Computed properties of ZnGa2Se2Te2 (P1)

ZnGa2Se2Te2 was derived from ZnGa2S2Te2 (P1) by replacing S by Se.

We optimised the atoms and lattice with plane-wave r2SCAN in our DFT code. We then ran the hybrid HSE06 (VASP) on the result. For comparison we relaxed it with PBEsol (our DFT code) and the machine-learned potential PET-MAD-S 1.6+D3(BJ).

Computing times, on virtual CPUs of a shared AMD EPYC server
Method | k-points | One run
r2SCAN (our DFT code) | 5×5×5 | 2.3 min on 1 CPU
PBEsol (our DFT code) | 5×5×5 | 96 s on 1 CPU
r2SCAN+D3(BJ)-ATM (our DFT code) | 5×5×5 | 64 s on 1 CPU
HSE06 (VASP) | 3×3×3 | not given
DD-r2SCANH (our DFT code) | 3×3×3 | 93 s on 1 CPU
PET-MAD-S 1.6+D3(BJ) | n/a | under 1 s on 1 CPU
One run is the wall time to compute the 7-atom cell from scratch, at fixed geometry with those k-points, plus any analysis of its bands, orbitals and charges, which differs between methods. One run of DD-r2SCANH (our DFT code) leaves out the run for its permittivity.

Spin-orbit coupling is left out of the properties listed below, though the crystal holds Te.

Property | r2SCAN | HSE06 | PBEsol | PET-MAD-S 1.6+D3(BJ)
Band gap (eV) | 1.63 | 2.02 | 1.15 | n/a
Formation energy (eV/atom) | −0.606 | n/a | −0.463 | −0.612
Volume per atom (Å³) | 27.49 | n/a | 26.57 | 26.82
Mean static permittivity | 10.9 | n/a | n/a | n/a
Bulk modulus (GPa) | n/a | n/a | 38 | 40
Harmonic-mean electron mass (m_e) | 0.156 | n/a | 0.117 | n/a

In r2SCAN the gap is direct; the valence edge is mainly Te p and Se p.

At 0 K, r2SCAN finds no imaginary vibration at the zone centre.

The crystal is triclinic (P1). Its primitive cell in POSCAR format:
ZnGa2Se2Te2
1.0
5.7612 0.0044 -0.012
-0.012 5.8339 -0.0435
-2.823 -2.7373 5.7513
Se Zn Ga Te
2 1 2 2
Direct
0.389 0.9073 0.2495
0.6291 0.6443 0.7397
0.9987 0.0114 0.9982
0.27 0.7776 0.4953
0.4978 0.5442 0.9932
0.1015 0.1599 0.7236
0.8685 0.402 0.2684

Zn has 2 Se at 2.48 and 2 Te at 2.65 Å; Ga has 2 Se at 2.44 and 2 Te at 2.62 to 2.63 Å.